Trigonal ScTiO3 from first principles

ScTiO3 was derived from BiRuO3 (R3m; itself made from BiFeO3 by substitution) by replacing Ru by Ti, then replacing Bi by Sc.

r2SCAN: meta-GGA DFT (VASP), gave the structure
MACE-MPA-0: machine-learned potential, relaxed for itself

Computing times, on virtual CPUs of a shared Intel Xeon server
Method | k-points | One run
r2SCAN (VASP) | 10×10×10 | not given
r2SCAN (GPAW) | 10×10×10 | 5.1 min on 8 CPUs
LAK (VASP) | 10×10×10 | not given
MACE-MPA-0 | n/a | under 1 s on 1 CPU
One run is the wall time to compute the 5-atom cell from scratch, at fixed geometry with those k-points, plus any analysis of its bands, orbitals and charges, which differs between methods.

A machine-learned potential finds that this structure, once disturbed, distorts and gains at least 305 meV per atom. The density of states is a broadened average over interpolated bands, and can be 20% or more from the value at the Fermi level itself.

The crystal is trigonal, R3m (No. 160, hexagonal axes), with a = 5.370 Å, c = 7.187 Å. Its sites are O 9b (0.3428, 0.1714, 0.083); Ti 3a (0, 0, 0.933); Sc 3a (0, 0, 0.547).

Property | Method and value
Formation energy (eV/atom) | r2SCAN gives −3.142, MACE-MPA-0 gives −3.005
Volume per atom (Å³) | r2SCAN gives 11.97, MACE-MPA-0 gives 12.59
Density of states at E_F (states/eV per atom) | r2SCAN gives 0.47

It has no band gap in r2SCAN, and the states at the Fermi level are mainly Ti d and Sc d.

At 0 K, MACE-MPA-0 finds it unstable, with imaginary vibration at the zone centre (down to 89i cm⁻¹).